Relaxed structures: W3Mo2GeSi9

One point defect at a time was put into W3Mo2GeSi9: Mo vacancy; Ge-on-W antisite (next to 3 Ge and 7 Si); W vacancy (next to 10 Si). The perfect cell has 45 atoms. Its lattice was held, and the atoms relaxed.

W3Mo2GeSi9 (Fmm2), relaxed in r2SCAN:
{"group": "Fmm2", "cell": {"a": 4.555, "b": 22.763, "c": 7.845}, "sites": [["Ge", "4a", 0, 0, 0.3336], ["Mo", "8c", 0, 0.101, 0.5016], ["Si", "4a", 0, 0, 0.6641], ["Si", "8c", 0, 0.1002, 0.8356], ["Si", "8c", 0, 0.1014, 0.1634], ["Si", "8c", 0, 0.2, 0.6653], ["Si", "8c", 0, 0.2001, 0.3355], ["W", "4a", 0, 0, 0.9993], ["W", "8c", 0, 0.2001, 0.0001]]}

W3Mo2GeSi9 (Fmm2), relaxed in PBEsol:
{"group": "Fmm2", "cell": {"a": 4.539, "b": 22.686, "c": 7.853}, "sites": [["Ge", "4a", 0, 0, 0.3334], ["Mo", "8c", 0, 0.1009, 0.5016], ["Si", "4a", 0, 0, 0.6643], ["Si", "8c", 0, 0.1001, 0.8352], ["Si", "8c", 0, 0.1013, 0.1638], ["Si", "8c", 0, 0.2, 0.6656], ["Si", "8c", 0, 0.2, 0.3352], ["W", "4a", 0, 0, 0.9993], ["W", "8c", 0, 0.2001, 0.0001]]}

W3Mo2GeSi9 (Fmm2), relaxed in r2SCAN+rVV10:
{"group": "Fmm2", "cell": {"a": 4.546, "b": 22.718, "c": 7.84}, "sites": [["Ge", "4a", 0, 0, 0.3335], ["Mo", "8c", 0, 0.1009, 0.5015], ["Si", "4a", 0, 0, 0.6642], ["Si", "8c", 0, 0.1002, 0.8355], ["Si", "8c", 0, 0.1014, 0.1635], ["Si", "8c", 0, 0.2, 0.6654], ["Si", "8c", 0, 0.2001, 0.3354], ["W", "4a", 0, 0, 0.9994], ["W", "8c", 0, 0.2001, 0.0001]]}

A neutral Mo vacancy in W3Mo2GeSi9 (Fmm2), 45-atom cell, relaxed in r2SCAN:
44
Lattice="0 0 -7.8454 -6.833 0 -3.9227 0 11.3814 -3.9227" pbc="T T T"
Si -6.822 9.1 -14.401
Si -6.826 6.833 -13.068
Si -4.555 9.107 -13.064
Si -6.825 11.379 -13.071
Si -2.285 11.379 -13.071
W -6.826 4.548 -11.765
W -4.555 6.843 -11.77
Mo -2.262 9.093 -11.783
Si -4.555 4.488 -10.51
Si -6.825 6.828 -10.475
Si -2.285 6.828 -10.475
Si -4.555 9.118 -10.479
Si -4.555 2.313 -9.096
Si -6.831 4.55 -9.148
Si -2.28 4.55 -9.148
Si -4.555 6.807 -9.145
Si -6.827 9.068 -9.132
Si -2.284 9.068 -9.132
Mo -6.814 2.299 -7.857
Mo -2.297 2.299 -7.857
Mo -4.555 9.067 -7.862
Mo -0.015 9.093 -7.86
W -4.555 0.001 -7.848
W -4.555 4.553 -7.837
W -2.263 6.812 -7.845
Si -4.555 2.274 -6.568
Si -0.007 2.285 -6.572
Si -2.289 9.1 -6.556
Ge -2.274 -0.001 -6.537
Si -6.832 4.548 -6.541
Si -2.279 4.548 -6.541
Si -4.555 6.803 -6.547
Si -4.555 0.028 -5.193
Si -6.789 2.299 -5.163
Si -2.322 2.299 -5.163
Si -4.555 4.502 -5.179
Si -2.285 6.833 -5.222
W -6.831 0.006 -3.923
W -2.28 0.006 -3.923
W -2.284 4.548 -3.92
W -0.015 6.812 -3.923
Ge -4.555 0.133 -2.673
Ge -0.003 -0.001 -2.615
Si -2.27 2.285 -2.649

A neutral Mo vacancy in W3Mo2GeSi9 (Fmm2), 45-atom cell, relaxed in PBEsol:
44
Lattice="0 0 -7.8533 -6.8088 0 -3.9267 0 11.3431 -3.9267" pbc="T T T"
Si -6.798 9.07 -14.413
Si -6.802 6.811 -13.083
Si -4.539 9.08 -13.081
Si -6.802 11.341 -13.084
Si -2.277 11.341 -13.084
W -6.803 4.534 -11.777
W -4.539 6.82 -11.782
Mo -2.254 9.064 -11.795
Si -4.539 4.465 -10.52
Si -6.801 6.807 -10.483
Si -2.277 6.807 -10.483
Si -4.539 9.089 -10.487
Si -6.807 4.534 -9.158
Si -2.272 4.534 -9.158
Si -4.539 6.783 -9.157
Si -4.539 2.303 -9.107
Si -6.802 9.04 -9.145
Si -2.276 9.04 -9.145
W -4.539 0.001 -7.856
Mo -6.791 2.29 -7.864
Mo -2.287 2.29 -7.864
W -2.255 6.79 -7.853
Mo -4.539 9.039 -7.869
Mo -0.016 9.064 -7.868
W -4.539 4.537 -7.845
Si -4.539 2.266 -6.573
Si 0 2.276 -6.576
Si -4.539 6.782 -6.551
Si -2.281 9.07 -6.56
Ge -2.266 0 -6.544
Si -2.27 4.532 -6.547
Si -4.539 0.037 -5.198
Si -6.76 2.289 -5.171
Si -2.318 2.289 -5.171
Si -4.539 4.479 -5.186
Si -2.277 6.811 -5.23
W -6.808 0.004 -3.927
W -2.271 0.004 -3.927
W -2.275 4.534 -3.924
W -0.015 6.79 -3.927
Ge -4.539 0.132 -2.675
Ge -0.004 0 -2.617
Si -2.269 2.276 -2.649
Si 0.001 4.532 -2.62

A neutral Mo vacancy in W3Mo2GeSi9 (Fmm2), 45-atom cell, relaxed in r2SCAN+rVV10:
44
Lattice="0 0 -7.84 -6.8192 0 -3.92 0 11.3588 -3.92" pbc="T T T"
Si -6.808 9.082 -14.39
Si -6.812 6.819 -13.059
Si -4.546 9.089 -13.055
Si -6.812 11.357 -13.062
Si -2.28 11.357 -13.062
W -6.813 4.539 -11.757
W -4.546 6.829 -11.762
Mo -2.258 9.076 -11.775
Si -4.546 4.476 -10.503
Si -6.811 6.815 -10.467
Si -2.281 6.815 -10.467
Si -4.546 9.1 -10.471
Si -4.546 2.307 -9.091
Si -6.817 4.541 -9.142
Si -2.275 4.541 -9.142
Si -4.546 6.793 -9.139
Si -6.813 9.051 -9.127
Si -2.28 9.051 -9.127
Mo -6.801 2.293 -7.851
Mo -2.292 2.293 -7.851
Mo -4.546 9.05 -7.856
Mo -0.015 9.076 -7.855
W -4.546 0.001 -7.843
W -4.546 4.544 -7.832
W -2.259 6.799 -7.84
Si -4.546 2.27 -6.563
Si -0.004 2.28 -6.567
Si -2.284 9.082 -6.55
Ge -2.269 -0.001 -6.533
Si -6.818 4.539 -6.536
Si -2.274 4.539 -6.536
Si -4.546 6.79 -6.542
Si -4.546 0.033 -5.189
Si -6.773 2.294 -5.16
Si -2.32 2.294 -5.16
Si -4.546 4.49 -5.176
Si -2.28 6.819 -5.22
W -6.817 0.005 -3.92
W -2.275 0.005 -3.92
W -2.279 4.539 -3.917
W -0.015 6.799 -3.92
Ge -4.546 0.131 -2.67
Ge -0.004 -0.001 -2.613
Si -2.269 2.28 -2.647

A neutral Ge-on-W antisite (next to 3 Ge and 7 Si) in W3Mo2GeSi9 (Fmm2), 45-atom cell, relaxed in r2SCAN:
{"group": "Fmm2", "cell": {"a": 13.666, "b": 22.763, "c": 7.845}, "sites": [["Ge", "4a", 0, 0, 0.3331], ["Ge", "4a", 0, 0, 0.9939], ["Ge", "8d", 0.1705, 0, 0.8325], ["Mo", "8c", 0, 0.1015, 0.5018], ["Mo", "16e", 0.166, 0.102, 0.0017], ["Si", "4a", 0, 0, 0.6561], ["Si", "8c", 0, 0.1047, 0.8343], ["Si", "8c", 0, 0.1056, 0.1661], ["Si", "8c", 0, 0.2, 0.336], ["Si", "8c", 0, 0.2, 0.6654], ["Si", "8d", 0.1715, 0, 0.1663], ["Si", "16e", 0.1666, 0.2004, 0.166], ["Si", "16e", 0.1666, 0.1004, 0.3348], ["Si", "16e", 0.1667, 0.2005, 0.8354], ["Si", "16e", 0.1668, 0.1016, 0.6648], ["W", "8c", 0, 0.2017, 0.0004], ["W", "8d", 0.166, 0, 0.4995], ["W", "16e", 0.1677, 0.1999, 0.5004]]}

A neutral Ge-on-W antisite (next to 3 Ge and 7 Si) in W3Mo2GeSi9 (Fmm2), 45-atom cell, relaxed in PBEsol:
{"group": "Fmm2", "cell": {"a": 13.618, "b": 22.686, "c": 7.853}, "sites": [["Ge", "4a", 0, 0, 0.3335], ["Ge", "4a", 0, 0, 0.9953], ["Ge", "8d", 0.1699, 0, 0.8323], ["Mo", "8c", 0, 0.1016, 0.5017], ["Mo", "16e", 0.1659, 0.1019, 0.0016], ["Si", "4a", 0, 0, 0.6567], ["Si", "8c", 0, 0.1043, 0.8336], ["Si", "8c", 0, 0.1051, 0.1667], ["Si", "8c", 0, 0.1999, 0.3358], ["Si", "8c", 0, 0.2, 0.6656], ["Si", "8d", 0.1711, 0, 0.1665], ["Si", "16e", 0.1666, 0.2004, 0.1663], ["Si", "16e", 0.1666, 0.2004, 0.835], ["Si", "16e", 0.1666, 0.1003, 0.3345], ["Si", "16e", 0.1668, 0.1014, 0.6649], ["W", "8c", 0, 0.2016, 0.0003], ["W", "8d", 0.1662, 0, 0.4994], ["W", "16e", 0.1677, 0.1999, 0.5004]]}

A neutral Ge-on-W antisite (next to 3 Ge and 7 Si) in W3Mo2GeSi9 (Fmm2), 45-atom cell, relaxed in r2SCAN+rVV10:
{"group": "Fmm2", "cell": {"a": 13.638, "b": 22.718, "c": 7.84}, "sites": [["Ge", "4a", 0, 0, 0.3331], ["Ge", "4a", 0, 0, 0.994], ["Ge", "8d", 0.1705, 0, 0.8324], ["Mo", "8c", 0, 0.1015, 0.5017], ["Mo", "16e", 0.166, 0.1019, 0.0017], ["Si", "4a", 0, 0, 0.6565], ["Si", "8c", 0, 0.1046, 0.8342], ["Si", "8c", 0, 0.1054, 0.1662], ["Si", "8c", 0, 0.2, 0.3359], ["Si", "8c", 0, 0.2, 0.6655], ["Si", "8d", 0.1713, 0, 0.1663], ["Si", "16e", 0.1666, 0.2004, 0.1661], ["Si", "16e", 0.1666, 0.2005, 0.8353], ["Si", "16e", 0.1667, 0.1003, 0.3347], ["Si", "16e", 0.1668, 0.1016, 0.6649], ["W", "8c", 0, 0.2017, 0.0004], ["W", "8d", 0.166, 0, 0.4995], ["W", "16e", 0.1677, 0.1999, 0.5004]]}

A neutral W vacancy (next to 10 Si) in W3Mo2GeSi9 (Fmm2), 45-atom cell, relaxed in r2SCAN:
44
Lattice="0 0 -7.8454 -6.833 0 -3.9227 0 11.3814 -3.9227" pbc="T T T"
Ge -4.561 11.377 -14.383
Si -4.563 9.074 -13.053
Si -2.27 11.378 -13.058
W -4.561 6.814 -11.769
Mo -2.294 9.068 -11.781
Si -4.575 4.554 -10.507
Si -2.277 6.821 -10.467
Si -4.565 9.105 -10.475
Si 0 9.082 -10.475
Ge -2.272 11.377 -10.46
Si -4.558 6.823 -9.152
Si -4.557 2.315 -9.14
Si -2.264 4.553 -9.115
Si 0 6.778 -9.106
Si -2.27 9.074 -9.13
Si -4.563 11.378 -9.135
Mo -2.273 2.307 -7.855
Mo -4.539 9.068 -7.858
Mo 0 9.099 -7.856
W -4.542 0.013 -7.84
W -4.577 4.556 -7.846
W -2.272 6.814 -7.847
Si 0 2.319 -6.586
Si -2.258 4.554 -6.585
Si 0 6.743 -6.593
Si -2.268 9.105 -6.553
Si -4.559 2.284 -6.546
Si -4.556 6.821 -6.545
Si 0 0.019 -5.213
Si -2.276 2.315 -5.217
Si -4.569 4.553 -5.192
Si 0 4.554 -5.206
Si -2.275 6.823 -5.229
Si 0 9.047 -5.214
W -2.291 0.013 -3.917
Mo -4.56 2.307 -3.933
Mo 0 2.301 -3.943
W -2.256 4.556 -3.923
W 0 6.819 -3.919
W 0 11.361 -3.916
Si 0 4.549 -2.657
Ge 0 0.039 -2.607
Si -2.274 2.284 -2.624
Si 0 2.427 -1.234

A neutral W vacancy (next to 10 Si) in W3Mo2GeSi9 (Fmm2), 45-atom cell, relaxed in PBEsol:
44
Lattice="0 0 -7.8533 -6.8088 0 -3.9267 0 11.3431 -3.9267" pbc="T T T"
Ge -4.546 11.339 -14.396
Si -4.547 9.047 -13.069
Si -2.262 11.339 -13.072
W -4.544 6.794 -11.781
Mo -2.286 9.038 -11.793
Si -4.566 4.537 -10.517
Si -2.27 6.8 -10.477
Si -4.548 9.075 -10.483
Si 0 9.05 -10.482
Ge -2.263 11.339 -10.47
Si -4.54 2.304 -9.151
Si -4.541 6.802 -9.163
Si -2.249 4.537 -9.126
Si 0 6.746 -9.116
Si -2.262 9.047 -9.142
Si -4.547 11.339 -9.145
Mo -2.265 2.296 -7.863
W -4.559 4.54 -7.854
W -2.265 6.794 -7.855
Mo -4.522 9.038 -7.866
Mo 0 9.069 -7.864
W -4.525 0.013 -7.848
Si -4.542 2.276 -6.551
Si 0 2.32 -6.591
Si -2.243 4.537 -6.59
Si 0 6.72 -6.599
Si -4.539 6.8 -6.551
Si -2.26 9.075 -6.557
Si 0 0.021 -5.22
Si -2.269 2.304 -5.224
Si -4.56 4.537 -5.199
Si 0 4.536 -5.214
Si -2.268 6.802 -5.236
Si 0 9.019 -5.223
W -2.283 0.013 -3.921
Mo -4.544 2.296 -3.936
Mo 0 2.293 -3.945
W -2.25 4.54 -3.927
W 0 6.796 -3.924
W 0 11.324 -3.92
Si 0 4.534 -2.657
Ge 0 0.038 -2.608
Si -2.267 2.276 -2.624
Si 0 2.414 -1.237

A neutral W vacancy (next to 10 Si) in W3Mo2GeSi9 (Fmm2), 45-atom cell, relaxed in r2SCAN+rVV10:
44
Lattice="0 0 -7.84 -6.8192 0 -3.92 0 11.3588 -3.92" pbc="T T T"
Ge -4.552 11.354 -14.373
Si -4.554 9.057 -13.045
Si -2.265 11.355 -13.05
W -4.552 6.801 -11.761
Mo -2.289 9.051 -11.772
Si -4.569 4.545 -10.5
Si -2.273 6.808 -10.46
Si -4.555 9.087 -10.467
Si 0 9.064 -10.466
Ge -2.267 11.354 -10.453
Si -4.547 2.309 -9.134
Si -2.257 4.544 -9.109
Si -4.548 6.81 -9.146
Si 0 6.761 -9.1
Si -2.265 9.057 -9.125
Si -4.554 11.355 -9.13
Mo -4.53 9.051 -7.852
Mo 0 9.081 -7.851
W -4.533 0.013 -7.834
Mo -2.268 2.301 -7.85
W -4.567 4.547 -7.841
W -2.268 6.801 -7.841
Si 0 2.317 -6.581
Si -2.25 4.545 -6.58
Si 0 6.727 -6.588
Si -4.549 2.279 -6.541
Si -4.546 6.808 -6.54
Si -2.264 9.087 -6.547
Si 0 0.019 -5.21
Si -2.272 2.309 -5.214
Si -4.563 4.544 -5.189
Si 0 4.544 -5.204
Si -2.271 6.81 -5.226
Si 0 9.03 -5.211
W -2.287 0.013 -3.914
Mo -4.551 2.301 -3.93
Mo 0 2.296 -3.94
W -2.252 4.547 -3.921
W 0 6.805 -3.916
W 0 11.339 -3.914
Si 0 4.54 -2.654
Ge 0 0.038 -2.605
Si -2.27 2.279 -2.621
Si 0 2.423 -1.234
